Relaxed structures: Y4PdGa12

The amount of Sc in Y4PdGa12 was varied, by putting it in place of one Y atom in cells of 34 and 17 atoms. In each cell the atoms and the lattice relaxed.

Y4PdGa12 (Im-3m), relaxed in LDA (VASP):
{"group": "Im-3m", "cell": {"a": 8.421}, "sites": [["Ga", "12d", 0, 0.25, 0.5], ["Ga", "12e", 0, 0, 0.2974], ["Pd", "2a", 0, 0, 0], ["Y", "8c", 0.25, 0.25, 0.25]]}

Y4PdGa12 (Im-3m), relaxed in r2SCAN+D3(BJ) (our DFT code):
{"group": "Im-3m", "cell": {"a": 8.528}, "sites": [["Ga", "12d", 0, 0.25, 0.5], ["Ga", "12e", 0, 0, 0.298], ["Pd", "2a", 0, 0, 0], ["Y", "8c", 0.25, 0.25, 0.25]]}

Y4PdGa12 (Im-3m), relaxed in HSE06 (our DFT code):
{"group": "Im-3m", "cell": {"a": 8.601}, "sites": [["Ga", "12d", 0, 0.25, 0.5], ["Ga", "12e", 0, 0, 0.2964], ["Pd", "2a", 0, 0, 0], ["Y", "8c", 0.25, 0.25, 0.25]]}

Sc substituting for Y in Y4PdGa12 (Im-3m), 12.5% Sc, relaxed in r2SCAN (our DFT code):
{"group": "R-3m", "cell": {"a": 12.061, "c": 14.871}, "sites": [["Ga", "18f", 0, 0.2507, 0], ["Ga", "18g", 0, 0.2454, 0.5], ["Ga", "18h", 0.097, 0.194, 0.65], ["Ga", "18h", 0.1002, 0.2004, 0.1502], ["Pd", "6c", 0, 0, 0.2474], ["Sc", "3b", 0, 0, 0.5], ["Y", "3a", 0, 0, 0], ["Y", "9d", 0, 0.5, 0.5], ["Y", "9e", 0, 0.5, 0]]}

Sc substituting for Y in Y4PdGa12 (Im-3m), 12.5% Sc, relaxed in PBEsol (our DFT code):
{"group": "R-3m", "cell": {"a": 11.969, "c": 14.758}, "sites": [["Ga", "18f", 0, 0.2508, 0], ["Ga", "18g", 0, 0.2456, 0.5], ["Ga", "18h", 0.0969, 0.1938, 0.6503], ["Ga", "18h", 0.1, 0.1999, 0.1504], ["Pd", "6c", 0, 0, 0.2472], ["Sc", "3b", 0, 0, 0.5], ["Y", "3a", 0, 0, 0], ["Y", "9d", 0, 0.5, 0.5], ["Y", "9e", 0, 0.5, 0]]}

Sc substituting for Y in Y4PdGa12 (Im-3m), 12.5% Sc, relaxed in r2SCAN+D3(BJ) (our DFT code):
{"group": "R-3m", "cell": {"a": 11.986, "c": 14.779}, "sites": [["Ga", "18f", 0, 0.2508, 0], ["Ga", "18g", 0, 0.2454, 0.5], ["Ga", "18h", 0.0971, 0.1942, 0.6499], ["Ga", "18h", 0.1003, 0.2006, 0.1502], ["Pd", "6c", 0, 0, 0.2473], ["Sc", "3b", 0, 0, 0.5], ["Y", "3a", 0, 0, 0], ["Y", "9d", 0, 0.5, 0.5], ["Y", "9e", 0, 0.5, 0]]}

Sc substituting for Y in Y4PdGa12 (Im-3m), 12.5% Sc, relaxed in HSE06 (our DFT code):
{"group": "R-3m", "cell": {"a": 12.095, "c": 14.906}, "sites": [["Ga", "18f", 0, 0.2508, 0], ["Ga", "18g", 0, 0.2457, 0.5], ["Ga", "18h", 0.0967, 0.1934, 0.6505], ["Ga", "18h", 0.0998, 0.1996, 0.1507], ["Pd", "6c", 0, 0, 0.2474], ["Sc", "3b", 0, 0, 0.5], ["Y", "3a", 0, 0, 0], ["Y", "9d", 0, 0.5, 0.5], ["Y", "9e", 0, 0.5, 0]]}

Sc substituting for Y in Y4PdGa12 (Im-3m), 25% Sc, relaxed in r2SCAN (our DFT code):
{"group": "R-3m", "cell": {"a": 11.995, "c": 7.443}, "sites": [["Ga", "18g", 0, 0.2461, 0.5], ["Ga", "18h", 0.0982, 0.1965, 0.2015], ["Pd", "3a", 0, 0, 0], ["Sc", "3b", 0, 0, 0.5], ["Y", "9d", 0, 0.5, 0.5]]}

Sc substituting for Y in Y4PdGa12 (Im-3m), 25% Sc, relaxed in PBEsol (our DFT code):
{"group": "R-3m", "cell": {"a": 11.906, "c": 7.388}, "sites": [["Ga", "18g", 0, 0.2464, 0.5], ["Ga", "18h", 0.0981, 0.1961, 0.201], ["Pd", "3a", 0, 0, 0], ["Sc", "3b", 0, 0, 0.5], ["Y", "9d", 0, 0.5, 0.5]]}

Sc substituting for Y in Y4PdGa12 (Im-3m), 25% Sc, relaxed in LDA (VASP):
{"group": "R-3m", "cell": {"a": 11.774, "c": 7.309}, "sites": [["Ga", "18g", 0, 0.2462, 0.5], ["Ga", "18h", 0.0982, 0.1964, 0.2013], ["Pd", "3a", 0, 0, 0], ["Sc", "3b", 0, 0, 0.5], ["Y", "9d", 0, 0.5, 0.5]]}

Sc substituting for Y in Y4PdGa12 (Im-3m), 25% Sc, relaxed in r2SCAN+D3(BJ) (our DFT code):
{"group": "R-3m", "cell": {"a": 11.919, "c": 7.398}, "sites": [["Ga", "18g", 0, 0.2462, 0.5], ["Ga", "18h", 0.0983, 0.1967, 0.2017], ["Pd", "3a", 0, 0, 0], ["Sc", "3b", 0, 0, 0.5], ["Y", "9d", 0, 0.5, 0.5]]}

Sc substituting for Y in Y4PdGa12 (Im-3m), 25% Sc, relaxed in HSE06 (our DFT code):
{"group": "R-3m", "cell": {"a": 12.03, "c": 7.459}, "sites": [["Ga", "18g", 0, 0.2465, 0.5], ["Ga", "18h", 0.0979, 0.1957, 0.2005], ["Pd", "3a", 0, 0, 0], ["Sc", "3b", 0, 0, 0.5], ["Y", "9d", 0, 0.5, 0.5]]}
